Relaxed structures: Zr5Pb3As

One point defect at a time was put into Zr5Pb3As: Zr vacancy (8-fold site); Pb-on-Zr antisite (7-fold site); Pb vacancy. The perfect cell has 36 atoms. Its lattice was held, and the atoms relaxed.

Zr5Pb3As (P63/mcm), relaxed in r2SCAN:
{"group": "P6_3/mcm", "cell": {"a": 8.752, "c": 6.036}, "sites": [["As", "2b", 0, 0, 0], ["Pb", "6g", 0, 0.3957, 0.25], ["Zr", "4d", "1/3", "2/3", 0], ["Zr", "6g", 0, 0.2571, 0.75]]}

Zr5Pb3As (P63/mcm), relaxed in PBEsol:
{"group": "P6_3/mcm", "cell": {"a": 8.68, "c": 5.953}, "sites": [["As", "2b", 0, 0, 0], ["Pb", "6g", 0, 0.3947, 0.75], ["Zr", "4d", "1/3", "2/3", 0], ["Zr", "6g", 0, 0.2581, 0.25]]}

Zr5Pb3As (P63/mcm), relaxed in r2SCAN+rVV10:
{"group": "P6_3/mcm", "cell": {"a": 8.722, "c": 6.008}, "sites": [["As", "2b", 0, 0, 0], ["Pb", "6g", 0, 0.3953, 0.75], ["Zr", "4d", "1/3", "2/3", 0], ["Zr", "6g", 0, 0.2577, 0.25]]}

A neutral Zr vacancy (8-fold site) in Zr5Pb3As (P63/mcm), 36-atom cell, relaxed in r2SCAN:
{"group": "P312", "cell": {"a": 8.752, "c": 12.071}, "sites": [["As", "1a", 0, 0, 0], ["As", "1b", 0, 0, 0.5], ["As", "2g", 0, 0, 0.2523], ["Pb", "6l", 0.0017, 0.3969, 0.3745], ["Pb", "6l", 0.0082, 0.4031, 0.8787], ["Zr", "1d", "1/3", "2/3", 0.5], ["Zr", "1e", "2/3", "1/3", 0], ["Zr", "1f", "2/3", "1/3", 0.5], ["Zr", "2h", "1/3", "2/3", 0.2454], ["Zr", "2i", "2/3", "1/3", 0.2502], ["Zr", "6l", 0.2557, 0.0054, 0.1278], ["Zr", "6l", 0.2582, 0.0015, 0.624]]}

A neutral Zr vacancy (8-fold site) in Zr5Pb3As (P63/mcm), 36-atom cell, relaxed in PBEsol:
{"group": "P312", "cell": {"a": 8.68, "c": 11.905}, "sites": [["As", "1a", 0, 0, 0], ["As", "1b", 0, 0, 0.5], ["As", "2g", 0, 0, 0.2526], ["Pb", "6l", 0.0014, 0.3957, 0.3745], ["Pb", "6l", 0.0089, 0.4026, 0.8792], ["Zr", "1d", "1/3", "2/3", 0.5], ["Zr", "1e", "2/3", "1/3", 0], ["Zr", "1f", "2/3", "1/3", 0.5], ["Zr", "2h", "1/3", "2/3", 0.2458], ["Zr", "2i", "2/3", "1/3", 0.2498], ["Zr", "6l", 0.2566, 0.006, 0.1278], ["Zr", "6l", 0.2591, 0.0011, 0.6243]]}

A neutral Zr vacancy (8-fold site) in Zr5Pb3As (P63/mcm), 36-atom cell, relaxed in r2SCAN+rVV10:
{"group": "P312", "cell": {"a": 8.722, "c": 12.016}, "sites": [["As", "1a", 0, 0, 0], ["As", "1b", 0, 0, 0.5], ["As", "2g", 0, 0, 0.2522], ["Pb", "6l", 0.0017, 0.3965, 0.3745], ["Pb", "6l", 0.0084, 0.4028, 0.879], ["Zr", "1d", "1/3", "2/3", 0.5], ["Zr", "1e", "2/3", "1/3", 0], ["Zr", "1f", "2/3", "1/3", 0.5], ["Zr", "2h", "1/3", "2/3", 0.2451], ["Zr", "2i", "2/3", "1/3", 0.2501], ["Zr", "6l", 0.2565, 0.0054, 0.1277], ["Zr", "6l", 0.2588, 0.0014, 0.6241]]}

A neutral Pb-on-Zr antisite (7-fold site) in Zr5Pb3As (P63/mcm), 36-atom cell, relaxed in r2SCAN:
{"group": "Amm2", "cell": {"a": 12.071, "b": 15.159, "c": 8.752}, "sites": [["As", "4c", 0.1254, 0, 0.002], ["As", "4c", 0.3747, 0, 0.0042], ["Pb", "2a", 0, 0, 0.3721], ["Pb", "2a", 0, 0, 0.7093], ["Pb", "2b", 0.5, 0, 0.3994], ["Pb", "4c", 0.2587, 0, 0.606], ["Pb", "4d", 0, 0.2029, 0.8034], ["Pb", "4e", 0.5, 0.1973, 0.8034], ["Pb", "8f", 0.2499, 0.1978, 0.1993], ["Zr", "2b", 0.5, 0, 0.7476], ["Zr", "4c", 0.2513, 0, 0.2624], ["Zr", "4d", 0, 0.1297, 0.1226], ["Zr", "4e", 0.5, 0.1285, 0.1314], ["Zr", "8f", 0.1266, 0.1653, 0.4998], ["Zr", "8f", 0.2511, 0.1282, 0.8747], ["Zr", "8f", 0.3753, 0.1682, 0.5013]]}

A neutral Pb-on-Zr antisite (7-fold site) in Zr5Pb3As (P63/mcm), 36-atom cell, relaxed in PBEsol:
{"group": "Amm2", "cell": {"a": 11.905, "b": 15.034, "c": 8.68}, "sites": [["As", "4c", 0.1241, 0, 0.9994], ["As", "4c", 0.374, 0, 0.9958], ["Pb", "2a", 0, 0, 0.2918], ["Pb", "2a", 0, 0, 0.6294], ["Pb", "2b", 0.5, 0, 0.6014], ["Pb", "4c", 0.259, 0, 0.3934], ["Pb", "4d", 0, 0.2022, 0.1956], ["Pb", "4e", 0.5, 0.197, 0.1961], ["Pb", "8f", 0.2499, 0.1972, 0.8011], ["Zr", "2b", 0.5, 0, 0.2524], ["Zr", "4c", 0.2508, 0, 0.7368], ["Zr", "4d", 0, 0.1307, 0.8764], ["Zr", "4e", 0.5, 0.1287, 0.8684], ["Zr", "8f", 0.1268, 0.1652, 0.4998], ["Zr", "8f", 0.2507, 0.1287, 0.1259], ["Zr", "8f", 0.3752, 0.1682, 0.4985]]}

A neutral Pb-on-Zr antisite (7-fold site) in Zr5Pb3As (P63/mcm), 36-atom cell, relaxed in r2SCAN+rVV10:
{"group": "Amm2", "cell": {"a": 12.016, "b": 15.106, "c": 8.722}, "sites": [["As", "4c", 0.1249, 0, 0.9985], ["As", "4c", 0.3745, 0, 0.9959], ["Pb", "2a", 0, 0, 0.2913], ["Pb", "2a", 0, 0, 0.6283], ["Pb", "2b", 0.5, 0, 0.6009], ["Pb", "4c", 0.2587, 0, 0.3937], ["Pb", "4d", 0, 0.2025, 0.1962], ["Pb", "4e", 0.5, 0.1971, 0.1964], ["Pb", "8f", 0.2498, 0.1975, 0.8008], ["Zr", "2b", 0.5, 0, 0.2528], ["Zr", "4c", 0.251, 0, 0.7372], ["Zr", "4d", 0, 0.1302, 0.8768], ["Zr", "4e", 0.5, 0.1287, 0.8684], ["Zr", "8f", 0.1266, 0.1652, 0.4999], ["Zr", "8f", 0.251, 0.1285, 0.1257], ["Zr", "8f", 0.3752, 0.1682, 0.4987]]}

A neutral Pb vacancy in Zr5Pb3As (P63/mcm), 36-atom cell, relaxed in r2SCAN:
{"group": "Amm2", "cell": {"a": 12.071, "b": 15.159, "c": 8.752}, "sites": [["As", "4c", 0.1247, 0, 0.0079], ["As", "4c", 0.377, 0, 0.9976], ["Pb", "2b", 0.5, 0, 0.3951], ["Pb", "4c", 0.2451, 0, 0.6033], ["Pb", "4d", 0, 0.1979, 0.8043], ["Pb", "4e", 0.5, 0.1977, 0.8014], ["Pb", "8f", 0.2472, 0.1987, 0.1965], ["Zr", "2a", 0, 0, 0.7482], ["Zr", "2b", 0.5, 0, 0.7403], ["Zr", "4c", 0.2571, 0, 0.2551], ["Zr", "4d", 0, 0.1286, 0.1307], ["Zr", "4e", 0.5, 0.1297, 0.1289], ["Zr", "8f", 0.1233, 0.1618, 0.4978], ["Zr", "8f", 0.2504, 0.1276, 0.8729], ["Zr", "8f", 0.3743, 0.1666, 0.4987]]}

A neutral Pb vacancy in Zr5Pb3As (P63/mcm), 36-atom cell, relaxed in PBEsol:
{"group": "Amm2", "cell": {"a": 11.905, "b": 15.034, "c": 8.68}, "sites": [["As", "4c", 0.1246, 0, 0.9946], ["As", "4c", 0.3769, 0, 0.0015], ["Pb", "2b", 0.5, 0, 0.6057], ["Pb", "4c", 0.2463, 0, 0.3956], ["Pb", "4d", 0, 0.1976, 0.1948], ["Pb", "4e", 0.5, 0.1972, 0.1979], ["Pb", "8f", 0.2473, 0.1982, 0.8041], ["Zr", "2a", 0, 0, 0.2557], ["Zr", "2b", 0.5, 0, 0.2602], ["Zr", "4c", 0.2554, 0, 0.7434], ["Zr", "4d", 0, 0.1281, 0.8678], ["Zr", "4e", 0.5, 0.1301, 0.8702], ["Zr", "8f", 0.1232, 0.1616, 0.5022], ["Zr", "8f", 0.2506, 0.1281, 0.1279], ["Zr", "8f", 0.3741, 0.1666, 0.5012]]}

A neutral Pb vacancy in Zr5Pb3As (P63/mcm), 36-atom cell, relaxed in r2SCAN+rVV10:
{"group": "Amm2", "cell": {"a": 12.016, "b": 15.106, "c": 8.722}, "sites": [["As", "4c", 0.1245, 0, 0.9931], ["As", "4c", 0.3769, 0, 0.0021], ["Pb", "2b", 0.5, 0, 0.6053], ["Pb", "4c", 0.2456, 0, 0.3962], ["Pb", "4d", 0, 0.1978, 0.1953], ["Pb", "4e", 0.5, 0.1975, 0.1984], ["Pb", "8f", 0.2473, 0.1985, 0.8037], ["Zr", "2a", 0, 0, 0.254], ["Zr", "2b", 0.5, 0, 0.2601], ["Zr", "4c", 0.2564, 0, 0.7442], ["Zr", "4d", 0, 0.1285, 0.8685], ["Zr", "4e", 0.5, 0.1299, 0.8707], ["Zr", "8f", 0.1232, 0.1616, 0.5022], ["Zr", "8f", 0.2504, 0.128, 0.1275], ["Zr", "8f", 0.3743, 0.1666, 0.5012]]}
